Computed properties of Cd2Hg2SeTe3 (Pmm2)

The starting structure is that of HgTe (F-43m), with 1/4 of the Te replaced by Se and 1/2 of the Hg replaced by Cd in one ordered arrangement.

Method
We optimised the atoms and lattice with plane-wave PBE in VASP, keeping the symmetry. We then ran TASK (GPAW) on the result. For comparison we relaxed it with the machine-learned potential SevenNet-0.

Computing times, on virtual CPUs of a shared server
Method | k-points | One run
PBE (VASP) | 5×3×4 | not given
TASK (GPAW) | 5×3×4 | 7 min on 8 CPUs
SevenNet-0 | n/a | under 1 s on 1 CPU
One run is the wall time to compute the 8-atom cell from scratch, at fixed geometry with those k-points, plus any analysis of its bands, orbitals and charges, which differs between methods.

Spin-orbit coupling is left out of the properties listed below, though the crystal holds Hg and Te.

Properties
Band gap (eV): PBE gives 0.00, TASK gives 0.61
Formation energy (eV/atom): PBE gives −0.324, SevenNet-0 gives −0.346
Volume per atom (Å³): PBE gives 34.94, SevenNet-0 gives 35.13
Bulk modulus (GPa): SevenNet-0 gives 36

It has no band gap in PBE. The force field Stillinger-Weber disagrees on the volume per atom, giving 32.27 Å³.

Stability
At 0 K, SevenNet-0 finds no imaginary vibration in a supercell of 32 atoms.

Structure
The crystal is orthorhombic (Pmm2). Its primitive cell in POSCAR format:
Cd2Hg2SeTe3
1.0
4.6271 0 0
0 9.2701 0
0 0 6.5174
Se Cd Te Hg
1 2 3 2
Direct
0.5 0 0.7522
0 0 0.9742
0 0.5 0.01
0 0.7576 0.248
0.5 0.5 0.7525
0 0.2424 0.248
0.5 0.7589 0.5076
0.5 0.2411 0.5076

Hg has 1 Se at 2.74 and 3 Te at 2.87 to 2.88 Å.